Relaxed structures: PtBi2

Biaxial strain was applied to PtBi2 in the (0001) plane. Positive strain is tensile. The atoms and the rest of the lattice relaxed, so that the only stress is the imposed one.

PtBi2 (P31m), -1.5% biaxial strain in the (0001) plane, relaxed in r2SCAN (VASP):
{"group": "P31m", "cell": {"a": 6.529, "c": 6.477}, "sites": [["Bi", "1a", 0, 0, 0.3305], ["Bi", "2b", "1/3", "2/3", 0.2121], ["Bi", "3c", 0, 0.611, 0.7343], ["Pt", "3c", 0, 0.2641, 0.0002]]}

PtBi2 (P31m), -1.5% biaxial strain in the (0001) plane, relaxed in PBEsol (VASP):
{"group": "P31m", "cell": {"a": 6.469, "c": 6.279}, "sites": [["Bi", "1a", 0, 0, 0.3481], ["Bi", "2b", "1/3", "2/3", 0.2167], ["Bi", "3c", 0, 0.6066, 0.7255], ["Pt", "3c", 0, 0.2586, 0.0001]]}

PtBi2 (P31m), -1.5% biaxial strain in the (0001) plane, relaxed in LDA (SIESTA):
{"group": "P31m", "cell": {"a": 6.44, "c": 6.233}, "sites": [["Bi", "1a", 0, 0, 0.3549], ["Bi", "2b", "1/3", "2/3", 0.2191], ["Bi", "3c", 0, 0.6079, 0.7218], ["Pt", "3c", 0, 0.2564, 0.9999]]}

PtBi2 (P31m), -3% biaxial strain in the (0001) plane, relaxed in r2SCAN (VASP):
{"group": "P31m", "cell": {"a": 6.43, "c": 6.608}, "sites": [["Bi", "1a", 0, 0, 0.3295], ["Bi", "2b", "1/3", "2/3", 0.2124], ["Bi", "3c", 0, 0.6102, 0.7343], ["Pt", "3c", 0, 0.2634, 0.0004]]}

PtBi2 (P31m), -3% biaxial strain in the (0001) plane, relaxed in PBEsol (VASP):
{"group": "P31m", "cell": {"a": 6.371, "c": 6.414}, "sites": [["Bi", "1a", 0, 0, 0.3455], ["Bi", "2b", "1/3", "2/3", 0.2176], ["Bi", "3c", 0, 0.6068, 0.7256], ["Pt", "3c", 0, 0.259, 0.0003]]}

PtBi2 (P31m), -3% biaxial strain in the (0001) plane, relaxed in LDA (SIESTA):
{"group": "P31m", "cell": {"a": 6.342, "c": 6.367}, "sites": [["Bi", "1a", 0, 0, 0.3516], ["Bi", "2b", "1/3", "2/3", 0.2205], ["Bi", "3c", 0, 0.6084, 0.7218], ["Pt", "3c", 0, 0.2572, 0.0002]]}

PtBi2 (P31m), -4.5% biaxial strain in the (0001) plane, relaxed in r2SCAN (VASP):
{"group": "P31m", "cell": {"a": 6.33, "c": 6.737}, "sites": [["Bi", "1a", 0, 0, 0.3282], ["Bi", "2b", "1/3", "2/3", 0.214], ["Bi", "3c", 0, 0.6103, 0.7337], ["Pt", "3c", 0, 0.2637, 0.0004]]}

PtBi2 (P31m), -4.5% biaxial strain in the (0001) plane, relaxed in PBEsol (VASP):
{"group": "P31m", "cell": {"a": 6.272, "c": 6.553}, "sites": [["Bi", "1a", 0, 0, 0.3424], ["Bi", "2b", "1/3", "2/3", 0.2197], ["Bi", "3c", 0, 0.6081, 0.7253], ["Pt", "3c", 0, 0.2603, 0.0002]]}

PtBi2 (P31m), -4.5% biaxial strain in the (0001) plane, relaxed in LDA (SIESTA):
{"group": "P31m", "cell": {"a": 6.244, "c": 6.512}, "sites": [["Bi", "1a", 0, 0, 0.3474], ["Bi", "2b", "1/3", "2/3", 0.223], ["Bi", "3c", 0, 0.6099, 0.7215], ["Pt", "3c", 0, 0.259, 0.0002]]}

PtBi2 (P31m), -4.5% biaxial strain in the (0001) plane, other dimensions held, relaxed in r2SCAN (VASP):
{"group": "P31m", "cell": {"a": 6.33, "c": 6.343}, "sites": [["Bi", "1a", 0, 0, 0.3453], ["Bi", "2b", "1/3", "2/3", 0.2231], ["Bi", "3c", 0, 0.6086, 0.7216], ["Pt", "3c", 0, 0.2626, 0.0007]]}

PtBi2 (P31m), -4.5% biaxial strain in the (0001) plane, other dimensions held, relaxed in PBEsol (VASP):
{"group": "P31m", "cell": {"a": 6.272, "c": 6.156}, "sites": [["Bi", "1a", 0, 0, 0.3592], ["Bi", "2b", "1/3", "2/3", 0.2277], ["Bi", "3c", 0, 0.6048, 0.7145], ["Pt", "3c", 0, 0.2589, 0.0001]]}

PtBi2 (P31m), -4.5% biaxial strain in the (0001) plane, other dimensions held, relaxed in LDA (SIESTA):
{"group": "P31m", "cell": {"a": 6.244, "c": 6.109}, "sites": [["Bi", "1a", 0, 0, 0.3641], ["Bi", "2b", "1/3", "2/3", 0.2298], ["Bi", "3c", 0, 0.6063, 0.7117], ["Pt", "3c", 0, 0.2574, 0.9999]]}
